Tetragonal Sc2PdAg from first principles

The starting structure is a calculated one, made by putting other elements into a structure from the Materials Project or the Crystallography Open Database and relaxing it with the learned potential PET-OMat.

Method
Our DFT code relaxed the cell in r2SCAN, with our DFT code's soft PAW datasets, plane waves to 500 eV, Gaussian smearing of 0.1 eV. A copy was also relaxed with the hybrid HSE06 (our DFT code).

Computing times, on virtual CPUs of a shared AMD EPYC server
Method | k-points | One run
r2SCAN (our DFT code) | 12×12×6 | 36 s on 1 CPU
r2SCAN+rVV10 (VASP) | 12×12×6 | not given
rMS-RPBEl (VASP) | 12×12×6 | not given
HSE06 (our DFT code) | 10×10×5 | 32 s on 4 CPUs
PBEsol+DMFT (w2dynamics) | 16×16×8 | not given
One run is the wall time to compute the 4-atom cell from scratch, at fixed geometry with those k-points, plus any analysis of its bands, orbitals and charges, which differs between methods. DMFT's k-points and times are for primitive cells, which can have fewer atoms, and one run covers its bands and all the iterations of its loop.

The plasma energy is the unscreened one, from the bands' slopes on the Fermi surface, which was sampled on a fine grid of its own, and not on the k-mesh. It is not the plasmon's energy, which is shifted by transitions between bands. Among metals that have been measured, Drude fits to optical data mostly come within 10% of such values for simple and noble metals. They are up to about 40% lower for transition metals and their compounds, and lower still for strongly correlated ones. The mean over directions is a root mean square. The resistivity is only the part that phonons cause in a perfect, ordered crystal, by the Boltzmann equation with harmonic phonons and no thermal expansion. In tests, half of 74 compounds measured 1.1 to 2 times r2SCAN's value, or 1.2 to 2.1 times PBEsol's, in part from their defects. A quarter measured more, carbides often several times as much, and a few about a third less than was computed. The mean over directions is the inverse of the mean conductivity, and is near a polycrystal's value. HSE06 tends to make a metal's bands too wide and its moments too large, so a GGA is often nearer to measurement.

Properties
Property | Method and value
Formation energy (eV/atom) | r2SCAN gives −0.603, HSE06 gives −0.671
Volume per atom (Å³) | r2SCAN gives 18.90, HSE06 gives 19.11
Resistivity from phonons at 300 K (mean over directions), in μΩ cm | r2SCAN gives 17.2
Drude plasma energy (mean over directions), in eV | r2SCAN gives 6.10

It has no band gap in r2SCAN. It has none in HSE06 either. Dynamical mean-field theory (PBEsol+DMFT in w2dynamics; U = 5.1 eV and J = 0.7 eV on Pd d) describes the paramagnet at 600 K. Such results depend on U and J. The paramagnet is a Fermi liquid. It has a mass enhancement of 1.0 and no large unscreened d moment.

Stability
At 0 K, r2SCAN finds no imaginary vibration in a supercell of 128 atoms.

Structure
data_Sc2PdAg
_symmetry_space_group_name_H-M 'P4/mmm'
_symmetry_Int_Tables_number 123
_cell_length_a 3.35
_cell_length_b 3.35
_cell_length_c 6.736
_cell_angle_alpha 90
_cell_angle_beta 90
_cell_angle_gamma 90
loop_
_atom_site_label
_atom_site_fract_x
_atom_site_fract_y
_atom_site_fract_z
Sc1 0 0 0.2373
Pd1 0.5 0.5 0
Ag1 0.5 0.5 0.5